Computed properties of NaLi3S6 (Cm)

NaLi3S6 was built from Na2Se3 (Cmc21; itself made from Cs2Te3 by substitution) by replacing Se by S, then replacing 75% of the Na by Li in an ordered pattern.

How was it computed?
The geometry is from PBEsol (GPAW, 400 eV cutoff) under symmetry constraints. Single-point runs followed with rSCAN (VASP) and PBE (VASP).

Computing times, on virtual CPUs of a shared server
Method | k-points | One run
PBEsol (GPAW) | 4×4×4 | 74 s on 2 CPUs
PBE (VASP) | 4×4×4 | not given
rSCAN (VASP) | 4×4×4 | not given
One run is the wall time to compute the 10-atom cell from scratch, at fixed geometry with those k-points, plus any analysis of its bands, orbitals and charges, which differs between methods.

An atom moved by 0.9 Å as the cell relaxed, so its bonds may not be those that it was built with. The cell's proportions changed by 30% as it relaxed. The formation energy's elemental references include the S8 molecule. In PBEsol, the conduction edge lies off the points of symmetry and was only roughly located, which at times puts the electron mass 10% or more off.

Where are the atoms?
The crystal is monoclinic (Cm). Its primitive cell in JSON:
{"lattice_angstrom": [[3.3267, -3.856, 0.0776], [3.3267, 3.856, -0.0776], [0.0, -0.0925, 7.4028]], "species": ["Li", "Li", "Li", "Na", "S", "S", "S", "S", "S", "S"], "fractional": [[0.9408, 0.0592, 0.0153], [0.0682, 0.9318, 0.5174], [0.3626, 0.6374, 0.8126], [0.5934, 0.4066, 0.3373], [0.233, 0.767, 0.216], [0.7772, 0.2228, 0.7239], [0.4379, 0.0505, 0.0442], [0.5677, 0.9303, 0.5556], [0.9495, 0.5621, 0.0442], [0.0697, 0.4323, 0.5556]]}

What does the calculation predict?
Band gap (eV): PBEsol gives 0.84, rSCAN gives 1.21, PBE gives 0.96
Formation energy (eV/atom): PBEsol gives −0.727
Volume per atom (Å³): PBEsol gives 18.99
Harmonic-mean electron mass (m_e): PBEsol gives 0.380

In PBEsol the gap is indirect; the valence edge is mainly S p; the conduction edge is mainly S p and S s. The machine-learned potential MACE-MPA-0 has no result, as it relaxes the crystal to another structure.